Relaxed structures: InAlPSb

The amount of Mg in InAlPSb was varied, by putting it in place of one In atom in cells of 36 and 16 atoms. In each cell the atoms and the lattice relaxed.

Mg substituting for In in InAlPSb (P3m1), 11.1% Mg, relaxed in PBE (VASP):
{"group": "R3m", "cell": {"a": 12.625, "c": 21.591}, "sites": [["Al", "9b", 0.2213, 0.1106, 0.6724], ["Al", "9b", 0.2216, 0.4432, 0.6747], ["Al", "9b", 0.2219, 0.4439, 0.008], ["In", "3a", 0, 0, 0.1574], ["In", "3a", 0, 0, 0.4905], ["In", "18c", 0.0078, 0.3377, 0.491], ["Mg", "3a", 0, 0, 0.8125], ["P", "3a", 0, 0, 0.0385], ["P", "3a", 0, 0, 0.3707], ["P", "3a", 0, 0, 0.6979], ["P", "18c", 0.0014, 0.3342, 0.371], ["Sb", "9b", 0.2051, 0.1025, 0.8841], ["Sb", "9b", 0.2209, 0.4417, 0.2144], ["Sb", "9b", 0.2217, 0.4434, 0.883]]}

Mg substituting for In in InAlPSb (P3m1), 25% Mg, relaxed in PBE (VASP):
16
Lattice="-4.1491 -0.0048 -7.2653 4.1491 -0.0048 -7.2653 4.1491 -7.1947 -0.0047" pbc="T T T"
Sb 0 -2.209 -12.069
Sb 2.285 -6.081 -12
In 1.971 -3.64 -10.718
Mg 0 -0.058 -10.373
P 2.056 -3.606 -8.116
P 0 -0.011 -7.917
Al 4.149 -2.405 -7.505
Al 2.064 -5.999 -7.417
Al 6.234 -5.999 -7.417
Al 0 -2.412 -7.361
Sb 1.864 -6.076 -4.735
Sb 0 -2.419 -4.666
In 4.149 -7.088 -3.517
In 2.178 -3.635 -3.452
P 4.149 -7.185 -0.908
P 2.093 -3.602 -0.851
